Crystal record: Ti5W4 (I4/mmm)

Ti5W4 was derived from Nb5W4 (I4/mmm) by replacing Nb by Ti.

How was it computed?
Structure relaxed by r2SCAN in the program VASP. Also run on that structure: BEEF-vdW (VASP). Relaxed separately: PBEsol (VASP) and the machine-learned potential PET-OMAD-S.

Computing times, on virtual CPUs of a shared Intel Xeon server
Method | k-points | One run
r2SCAN (VASP) | 10×10×10 | not given
PBEsol (VASP) | 10×10×10 | not given
BEEF-vdW (VASP) | 10×10×10 | not given
PET-OMAD-S | n/a | under 1 s on 1 CPU
PBEsol+DMFT (w2dynamics) | 12×12×12 | 13 min on 16 CPUs
One run is the wall time to compute the 9-atom cell from scratch, at fixed geometry with those k-points, plus any analysis of its bands, orbitals and charges, which differs between methods. DMFT's k-points and times are for primitive cells, which can have fewer atoms, and one run covers its bands and all the iterations of its loop.

BEEF-vdW is a GGA with nonlocal correlation for dispersion forces, fitted with surface chemistry in mind. The density of states is a broadened average over interpolated bands, and can be 20% or more from the value at the Fermi level itself.

What does the calculation predict?
Property | Method and value
Formation energy (eV/atom) | r2SCAN gives 0.021, PBEsol gives −0.004, PET-OMAD-S gives −0.004
Volume per atom (Å³) | r2SCAN gives 16.37, PBEsol gives 15.90, PET-OMAD-S gives 15.93
Bulk modulus (GPa) | PET-OMAD-S gives 154
Density of states at E_F (states/eV per atom) | r2SCAN gives 1.34, PBEsol gives 1.43, BEEF-vdW gives 1.46

It has no band gap in r2SCAN, and the states at the Fermi level are mainly Ti d and W d. Dynamical mean-field theory (PBEsol+DMFT in w2dynamics; U = 3.7 eV and J = 0.57 eV on Ti d) describes the paramagnet at 600 K. Such results depend on U and J. The paramagnet is a Fermi liquid. It has a mass enhancement of 1.1 and no large unscreened d moment.

What is known of its stability?
At 0 K, PET-OMAD-S finds no imaginary vibration in a supercell of 18 atoms. In r2SCAN it is unstable against its elements.

Where are the atoms?
The crystal is tetragonal (I4/mmm). Its primitive cell in extended XYZ format, in Å:
9
Lattice="0 0 -3.1831 4.8113 -4.8113 -1.5916 -4.8113 -4.8113 1.5916" pbc="T T T"
Ti 0 0 0
Ti -1.711 -4.811 -1.592
Ti 1.711 -4.811 -1.592
Ti 0 -6.522 0
Ti 0 -3.1 0
W -1.66 -1.66 -1.592
W -3.152 -3.152 0
W 1.66 -1.66 -1.592
W 3.152 -3.152 -3.183